Mg4Rh5Ge (P4/mmm)

The starting structure is a calculated one from the Alexandria database (agm006110562).

How was it computed?
Our DFT code relaxed the cell in r2SCAN, with our DFT code's soft PAW datasets, plane waves to 500 eV, Gaussian smearing of 0.1 eV. That geometry also served for the hybrid HSE06 (our DFT code). A copy was also relaxed with PBEsol (our DFT code) and the machine-learned potential PET-OMAD-S.

Computing times, on virtual CPUs of a shared AMD EPYC server
Method | k-points | One run
r2SCAN (our DFT code) | 11×11×2 | 57 s on 1 CPU
r2SCAN (VASP) | 11×11×2 | not given
PBEsol (our DFT code) | 11×11×2 | 36 s on 1 CPU
r2SCAN+D3(BJ)-ATM+SOC (our DFT code) | 11×11×2 | 73 s on 2 CPUs
HSE06 (our DFT code) | 10×10×2 | 70 s on 6 CPUs
PET-OMAD-S | n/a | under 1 s on 1 CPU
One run is the wall time to compute the 10-atom cell from scratch, at fixed geometry with those k-points, plus any analysis of its bands, orbitals and charges, which differs between methods.

HSE06 tends to make a metal's bands too wide and its moments too large, so a GGA is often nearer to measurement. The density of states is a broadened average over interpolated bands, and can be 20% or more from the value at the Fermi level itself.

What does the calculation predict?
Formation energy (eV/atom): r2SCAN gives −0.526, PBEsol gives −0.474, PET-OMAD-S gives −0.482
Volume per atom (Å³): r2SCAN gives 14.50, PBEsol gives 14.38, PET-OMAD-S gives 14.38
Bulk modulus (GPa): PBEsol gives 141, PET-OMAD-S gives 133
Density of states at E_F (states/eV per atom): r2SCAN gives 0.38, HSE06 gives 0.28, PBEsol gives 0.48
Shear modulus (GPa): PBEsol gives 70, PET-OMAD-S gives 66
Debye temperature from elasticity (K): PBEsol gives 406, PET-OMAD-S gives 393
Highest phonon at Γ (cm⁻¹): PBEsol gives 332, PET-OMAD-S gives 331

It has no band gap in r2SCAN, and the states at the Fermi level are mainly Rh d. It has none in HSE06 either.

What is known of its stability?
At 0 K, PBEsol finds no imaginary vibration at the zone centre.

Where are the atoms?
The crystal is tetragonal, P4/mmm (No. 123), with a = 3.060 Å, c = 15.489 Å. Its sites are Mg 2g (0, 0, 0.1003), 2g (0, 0, 0.2983); Ge 1b (0, 0, 1/2); Rh 1c (1/2, 1/2, 0), 2h (1/2, 1/2, 0.2007), 2h (1/2, 1/2, 0.4098).